Cs2NaMnF6 (C2/m)

The starting structure is Materials Project mp-554858.

Method
VASP relaxed the atoms and the lattice in PBE+U, with PBE PAW potentials (F, Na_pv, Mn_pv, Cs_sv), a 520 eV cutoff, Gaussian smearing of 0.05 eV, U = 3.9 eV on Mn d and 4×4×4 k-points along the computed cell's own vectors. r2SCAN was run once at that geometry, with no U, from the same starting spins. The spins are collinear and spin–orbit coupling is left out, so no moment has an orbital part. An atom's moment is the part within a sphere round it, so the atoms' moments needn't add up to the cell's. In a test, such moments on V to Ni lay typically 0.2 to 0.4 μB from measured ordered moments. In a test, a search of spin orders like the one below ended with antiparallel spins for three in four known antiferromagnets, and with parallel ones for seven in eight ferromagnets.

Computing times, on virtual CPUs of a shared Intel Xeon server
Method | k-points | Work | Runs | Total CPU time
PBE+U (VASP) | 4×4×4 | 1 cell of 20 atoms, relaxed | 25 | 37 h
r2SCAN (VASP) | 4×4×4 | 1 cell of 20 atoms, fixed geometry | 1 | 3.5 h
A total includes any relaxation, mostly from another method's geometry, and further runs for band edges, spin states, other properties or references, whose cells and meshes can differ.

The PBE+U formation energy is against the pure elements, each relaxed by the same method but with no U on Mn. It includes the fitted corrections of Wang et al. (2021) that the Materials Project uses: −0.462 eV for each F and −1.668 eV for each Mn. In a test on known compounds, such values lay typically 0.05 eV per atom from measured enthalpies, and over 0.18 in one case of ten. It doesn't show whether the crystal is stable against other compounds.

Results
Net spin moment of the 20-atom cell: PBE+U gives 8.00 μB, r2SCAN gives 8.00 μB
Formation energy: PBE+U gives −2.993 eV/atom
Volume: PBE+U gives 18.28 Å³ per atom

In PBE+U the state given has parallel spins, and a gap at the computed k-points. Its spins started with sizes of 5 μB on Mn. The crystal was first relaxed from a start with parallel spins, and one other pattern of signs was then tried at that geometry. The first state was taken further. The other had antiparallel spins that don't cancel, with a net moment of 0.73 μB for this cell, and lay 2 meV per atom of Mn above it. So small a difference leaves the true order open. While the symmetry was kept, the lowest of these states had partly filled d levels and no gap. So it was relaxed again with no symmetry, which lets the d orbitals fill otherwise. That lowered it by 43 meV per atom, and gave the structure and values here. The orders weren't compared again. Any distortions of under 0.02 Å were then averaged out. The crystal started in the space group R-3m and ended in C2/m. That change may belong to this one state at 0 K, and need not be seen in a sample.

Structure
The crystal is monoclinic, C2/m (No. 12), with a = 11.210 Å, b = 6.287 Å, c = 10.985 Å, β = 109.2°. These and the sites are of the conventional cell, and the computed one has 20 atoms.

Element | Site | Position | Spin moment in PBE+U (μB) | Spin moment in r2SCAN (μB)
F | 4i | 0.1974, 0, 0.1109 | 0.05 | 0.06
F | 8j | 0.4681, 0.2840, 0.1079 | 0.00 | 0.01
F | 4i | 0.6094, 0, 0.3752 | 0.05 | 0.07
F | 8j | 0.3976, 0.2116, 0.3895 | 0.00 | 0.01
Na | 4i | 0.4103, 0, 0.2104 | 0.00 | 0.00
Mn | 2d | 0, 1/2, 1/2 | 3.81 | 3.73
Mn | 2a | 0, 0, 0 | 3.82 | 3.74
Cs | 4i | 0.1357, 0, 0.3837 | 0.00 | 0.00
Cs | 4i | 0.7218, 0, 0.1527 | 0.00 | 0.00